Relaxed structures: Hf3TiCN3

The amount of B in Hf3TiCN3 was varied, by putting it in place of one N atom (site 1 of 3) in cells of 32 and 16 atoms. In each cell the atoms and the lattice relaxed.

B substituting for N (site 1 of 3) in Hf3TiCN3 (R3m), 8.33% B, relaxed in PBE (VASP):
{"group": "R3m", "cell": {"a": 6.4, "c": 31.159}, "sites": [["B", "3a", 0, 0, 0.2533], ["C", "3a", 0, 0, 0.9978], ["C", "9b", 0.1677, 0.3353, 0.3308], ["Hf", "3a", 0, 0, 0.1255], ["Hf", "3a", 0, 0, 0.3717], ["Hf", "3a", 0, 0, 0.8773], ["Hf", "9b", 0.0006, 0.5003, 0.3721], ["Hf", "9b", 0.1669, 0.3338, 0.2108], ["Hf", "9b", 0.167, 0.334, 0.4585], ["N", "3a", 0, 0, 0.4996], ["N", "3a", 0, 0, 0.7506], ["N", "9b", 0.0029, 0.5014, 0.5006], ["N", "9b", 0.1669, 0.3338, 0.0838], ["N", "9b", 0.167, 0.334, 0.5839], ["Ti", "3a", 0, 0, 0.6263], ["Ti", "9b", 0.0032, 0.5016, 0.6256]]}

B substituting for N (site 1 of 3) in Hf3TiCN3 (R3m), 16.7% B, relaxed in PBE (VASP):
16
Lattice="1.6056 2.781 0 -1.6056 2.781 0 0 1.854 20.879" pbc="T T T"
Ti 0 1.854 1.24
B 0 3.708 2.514
Hf 0 5.562 3.903
N 0 1.854 5.333
Hf 0 3.708 6.588
N 0 5.562 7.862
Hf 0 1.854 9.28
C 0 3.708 10.568
Ti 0 5.562 11.723
N 0 1.854 13.036
Hf 0 3.708 14.275
N 0 5.562 15.589
Hf 0 1.854 16.896
N 0 3.708 18.193
Hf 0 5.562 19.614
C 0 1.854 20.857
